Relaxed structures: MnFe3

One point defect at a time was put into MnFe3: Fe vacancy; C interstitial. The perfect cell has 32 atoms. Its lattice was held, and the atoms relaxed.

A neutral C interstitial in MnFe3 (Pm-3m), 32-atom cell, spin-polarized, relaxed in PBEsol (VASP) (doubtful):
{"group": "Pm-3m", "cell": {"a": 6.832}, "sites": [["C", "1a", 0, 0, 0], ["Fe", "6e", 0, 0, 0.2684], ["Fe", "6f", 0.2488, 0.5, 0.5], ["Fe", "12h", 0, 0.2519, 0.5], ["Mn", "8g", 0.2537, 0.2537, 0.2537]]}
